Ca4Fe2NiC5 (C2/m)

The starting structure is that of Ca4Ni3C5 (C2/m), with the Ni on one of its sites replaced by Fe.

VASP relaxed the atoms and the lattice in PBE, with PBE PAW potentials (C, Ca_pv, Fe_pv, Ni_pv), a 520 eV cutoff, Gaussian smearing of 0.1 eV and 7×7×7 k-points along the computed cell's own vectors. The spins are collinear and spin–orbit coupling is left out, so no moment has an orbital part. An atom's moment is the part within a sphere round it, so the atoms' moments needn't add up to the cell's. In a test, such moments on V to Ni lay typically 0.2 to 0.4 μB from measured ordered moments. In a test, a search of spin orders like the one below ended with antiparallel spins for three in four known antiferromagnets, and with parallel ones for seven in eight ferromagnets.

Computing times, on virtual CPUs of a shared server
Method | k-points | Work | Runs | Total CPU time
PBE (VASP) | 7×7×7 | 1 cell of 24 atoms, relaxed | 9 | 29 h
A total includes any relaxation, mostly from another method's geometry, and further runs for band edges, spin states, other properties or references, whose cells and meshes can differ.

A machine-learned potential finds that the relaxed structure, once disturbed, distorts and gains about 64 meV per atom or more. The PBE formation energy is against the pure elements, each relaxed by the same method, and has no fitted corrections. In a test on known compounds, such values lay typically 0.05 eV per atom from measured enthalpies, and over 0.18 in one case of ten. It doesn't show whether the crystal is stable against other compounds.

The crystal is monoclinic (C2/m). Its 24-atom cell in JSON:
{"lattice_angstrom": [[0.0, -3.6832, 0.0], [-5.6001, 1.8416, 0.0008], [1.9688, 1.8416, -18.649]], "species": ["C", "C", "C", "C", "C", "C", "C", "C", "C", "C", "Ca", "Ca", "Ca", "Ca", "Ca", "Ca", "Ca", "Ca", "Fe", "Fe", "Fe", "Fe", "Ni", "Ni"], "fractional": [[0.3978, 0.1407, 0.6548], [0.5, 0.0, 0.0], [0.672, 0.5383, 0.8057], [0.328, 0.9617, 0.6943], [0.6022, 0.3593, 0.8452], [0.3978, 0.6407, 0.1548], [0.5, 0.5, 0.5], [0.672, 0.0383, 0.3057], [0.328, 0.4617, 0.1943], [0.6022, 0.8593, 0.3452], [0.1035, 0.5043, 0.7027], [0.7405, 0.8977, 0.5833], [0.2595, 0.6023, 0.9167], [0.8965, 0.9957, 0.7973], [0.1035, 0.0043, 0.2027], [0.7405, 0.3977, 0.0833], [0.2595, 0.1023, 0.4167], [0.8965, 0.4957, 0.2973], [0.5407, 0.1614, 0.9201], [0.4593, 0.3386, 0.5799], [0.5407, 0.6614, 0.4201], [0.4593, 0.8386, 0.0799], [0.0, 0.0, 0.0], [0.0, 0.5, 0.5]]}

Spin moments in μB, in the same order of atoms:
PBE: 0.03 −0.05 −0.01 0.01 −0.03 −0.03 0.05 0.01 −0.01 0.03 0.03 0.07 −0.07 −0.03 −0.03 −0.07 0.07 0.03 1.72 −1.72 −1.72 1.72 0.20 −0.20

Property | Method and value
Net spin moment of the 24-atom cell | PBE gives 0.00 μB
Formation energy | PBE gives −0.037 eV/atom
Volume | PBE gives 16.03 Å³ per atom

In PBE the state given has antiparallel spins that cancel, and no gap or one of under 0.1 eV. Its spins started with sizes of 3 μB on Fe. The cell was doubled to hold this order. The crystal was first relaxed from a start with parallel spins, and two other patterns of signs were then tried at that geometry. The lower lay 5 meV per atom of Fe below the first state, so it was relaxed in its turn and is the one given. The first had parallel spins, with a net moment of 5.98 μB for this cell. So small a difference leaves the true order open. The relaxation kept the symmetry of the atoms and their starting spins. Any distortions of under 0.02 Å were then averaged out.